Relaxed structures: CrSb2

Biaxial strain was applied to CrSb2 in the (010) plane. Positive strain is tensile. The atoms and the rest of the lattice relaxed, so that the only stress is the imposed one.

CrSb2 (Fdd2), spin-polarized, relaxed in PBE (VASP):
{"group": "Fdd2", "cell": {"a": 12.045, "b": 13.826, "c": 6.647}, "sites": [["Cr", "8a", 0, 0, 0.4987], ["Cr", "8a", 0, 0, 0.9989], ["Sb", "16b", 0.0911, 0.1813, 0.5006], ["Sb", "16b", 0.0912, 0.1813, 0.0006]]}

CrSb2 (Fdd2), -3% biaxial strain in the (010) plane, spin-polarized, relaxed in PBE (VASP):
{"group": "Fdd2", "cell": {"a": 11.687, "b": 14.053, "c": 6.444}, "sites": [["Cr", "8a", 0, 0, 0.4991], ["Cr", "8a", 0, 0, 0.9992], ["Sb", "16b", 0.0895, 0.1795, 0.5004], ["Sb", "16b", 0.0896, 0.1794, 0.0005]]}

CrSb2 (Fdd2), -1.5% biaxial strain in the (010) plane, spin-polarized, relaxed in PBE (VASP):
{"group": "Pnn2", "cell": {"a": 5.934, "b": 6.967, "c": 3.272}, "sites": [["Cr", "2a", 0, 0, 0.998], ["Sb", "4c", 0.1808, 0.3608, 0.001]]}

CrSb2 (Fdd2), +1.5% biaxial strain in the (010) plane, spin-polarized, relaxed in PBE (VASP):
{"group": "Fdd2", "cell": {"a": 12.229, "b": 13.725, "c": 6.743}, "sites": [["Cr", "8a", 0, 0, 0.4986], ["Cr", "8a", 0, 0, 0.9987], ["Sb", "16b", 0.0918, 0.1822, 0.5007], ["Sb", "16b", 0.0919, 0.1822, 0.0007]]}

CrSb2 (Fdd2), +3% biaxial strain in the (010) plane, spin-polarized, relaxed in PBE (VASP):
{"group": "Fdd2", "cell": {"a": 12.41, "b": 13.629, "c": 6.842}, "sites": [["Cr", "8a", 0, 0, 0.4981], ["Cr", "8a", 0, 0, 0.9988], ["Sb", "16b", 0.0923, 0.183, 0.5008], ["Sb", "16b", 0.0926, 0.183, 0.0008]]}

CrSb2 (Fdd2), +3% biaxial strain in the (010) plane, other dimensions held, spin-polarized, relaxed in PBE (VASP):
{"group": "Fdd2", "cell": {"a": 12.41, "b": 13.826, "c": 6.842}, "sites": [["Cr", "8a", 0, 0, 0.4987], ["Cr", "8a", 0, 0, 0.9982], ["Sb", "16b", 0.0916, 0.1828, 0.0008], ["Sb", "16b", 0.0918, 0.1828, 0.5008]]}
